Computed properties of Sc3Zr2N3O4 (Immm)

Sc3Zr2N3O4 was modelled from Sc3Ti2N3O4 (Immm; itself made from La3Ti2N3O4 by substitution) by replacing Ti by Zr.

VASP relaxed the cell in PBEsol, with PBE PAW potentials (N, O, Sc_sv, Zr_sv), a 520 eV cutoff, Gaussian smearing of 0.1 eV. A copy was also relaxed with the machine-learned potential SevenNet-l3i5.

Computing times, on virtual CPUs of a shared server
Method | k-points | One run
PBEsol (VASP) | 9×9×9 | 4.1 min on 8 CPUs
SevenNet-l3i5 | n/a | 1.1 s on 1 CPU
One run is the wall time to compute the 12-atom cell from scratch, at fixed geometry with those k-points, plus any analysis of its bands, orbitals and charges, which differs between methods.

A machine-learned potential finds that this structure, once disturbed, distorts and gains at least 413 meV per atom.

The crystal is orthorhombic (Immm). Its primitive cell in POSCAR format:
Sc3Zr2N3O4
1.0
-3.7905 0 0
0 4.2309 0
1.8953 -2.1154 -9.7321
N O Sc Zr
3 4 3 2
Direct
0 0 0
0.1051 0.6051 0.2101
0.8949 0.3949 0.7899
0.3625 0.8625 0.7249
0.2212 0.2212 0.4423
0.7788 0.7788 0.5577
0.6375 0.1375 0.2751
0.5 0.5 0
0.3164 0.3164 0.6328
0.6836 0.6836 0.3672
0.1066 0.1066 0.2133
0.8934 0.8934 0.7867

Zr has 3 N at 2.08 to 2.12 and 3 O at 1.99 to 2.23 Å.

Band gap (eV): PBEsol gives 0.24
Formation energy (eV/atom): PBEsol gives −2.194, SevenNet-l3i5 gives −2.038
Volume per atom (Å³): PBEsol gives 13.01, SevenNet-l3i5 gives 13.60

The PBEsol gap is so narrow that the bands may be crossed or inverted.

At 0 K, SevenNet-l3i5 finds it unstable, with imaginary vibration at the zone centre (down to 314i cm⁻¹).